Crystal record: TmCrSi2O7 (Cmme)

The starting structure is that of GdMnGe2O7 (Cmme), with Gd replaced by Tm, Mn replaced by Cr, and Ge replaced by Si.

Method
VASP relaxed the atoms and the lattice in PBE+U, with PBE PAW potentials (O, Si, Cr_pv, Tm_3), a 520 eV cutoff, Gaussian smearing of 0.05 eV, U = 3.7 eV on Cr d and 4×4×5 k-points along the computed cell's own vectors. r2SCAN was run once at that geometry, with no U, from the same starting spins. Its potential for Cr has the 3p shell in the core. The spins are collinear and spin–orbit coupling is left out, so no moment has an orbital part. An atom's moment is the part within a sphere round it, so the atoms' moments needn't add up to the cell's. In a test, such moments on V to Ni lay typically 0.2 to 0.4 μB from measured ordered moments. In a test, a search of spin orders like the one below ended with antiparallel spins for three in four known antiferromagnets, and with parallel ones for seven in eight ferromagnets.

Computing times, on virtual CPUs of a shared Intel Xeon server
Method | k-points | Work | Runs | Total CPU time
PBE+U (VASP) | 4×4×5 | 1 cell of 22 atoms, relaxed | 5 | 1.8 h
r2SCAN (VASP) | 4×4×5 | 1 cell of 22 atoms, fixed geometry | 1 | 49 min
A total includes any relaxation, mostly from another method's geometry, and further runs for band edges, spin states, other properties or references, whose cells and meshes can differ.

The 4f electrons of Tm are frozen in the core, as in Tm³⁺, so no computed moment includes theirs. By Hund's rules the free ion has 7 μB, from spin and orbit together, and a crystal's field can lower that. The PBE+U formation energy is against the pure elements, each relaxed by the same method but with no U on Cr. It includes the fitted corrections of Wang et al. (2021) that the Materials Project uses: −0.687 eV for each O and −1.999 eV for each Cr. In a test on known compounds, such values lay typically 0.05 eV per atom from measured enthalpies, and over 0.18 in one case of ten. It doesn't show whether the crystal is stable against other compounds.

Structure
The crystal is orthorhombic (Cmme). Its 22-atom cell in extended XYZ format, in Å:
22
Lattice="3.8327 -6.6668 0 3.8327 6.6668 0 0 0 4.5693" pbc="T T T"
O 3.833 3.333 1.439
O 3.833 -3.333 3.13
O 1.271 -1.89 3.406
O 2.561 1.89 3.406
O 2.561 -1.89 1.163
O 1.271 1.89 1.163
O 3.833 0.71 1.187
O 3.833 5.957 1.187
O 3.833 -5.957 3.382
O 3.833 -0.71 3.382
O 5.104 1.89 3.406
O 6.394 -1.89 3.406
O 6.394 1.89 1.163
O 5.104 -1.89 1.163
Si 3.833 4.842 2.359
Si 3.833 1.825 2.359
Si 3.833 -1.825 2.21
Si 3.833 -4.842 2.21
Cr 1.916 3.333 0
Cr 1.916 -3.333 0
Tm 5.749 0 0
Tm 1.916 0 0

Spin moments in μB, without the 4f electrons of Tm, in the same order of atoms:
PBE+U: 0.00 0.00 −0.01 0.01 −0.01 0.01 0.00 0.00 0.00 0.00 −0.01 0.01 −0.01 0.01 0.00 0.00 0.00 0.00 2.88 −2.88 0.00 0.00
r2SCAN: 0.00 0.00 −0.02 0.02 −0.02 0.02 0.00 0.00 0.00 0.00 −0.02 0.02 −0.02 0.02 0.00 0.00 0.00 0.00 2.82 −2.82 0.00 0.00

Results
Net spin moment of the 22-atom cell, without the 4f electrons of Tm: PBE+U gives 0.00 μB, r2SCAN gives 0.00 μB
Formation energy: PBE+U gives −3.162 eV/atom
Volume: PBE+U gives 10.61 Å³ per atom

In PBE+U the state given has antiparallel spins that cancel, and a gap at the computed k-points. Its spins started with sizes of 4 μB on Cr. The crystal was first relaxed from a start with parallel spins, and one other pattern of signs was then tried at that geometry. That lay 1 meV per atom of Cr below the first state, so it was relaxed in its turn and is the one given. The first had parallel spins, with a net moment of 6.00 μB for this cell. So small a difference leaves the true order open. The relaxation kept the symmetry of the atoms and their starting spins. Any distortions of under 0.02 Å were then averaged out.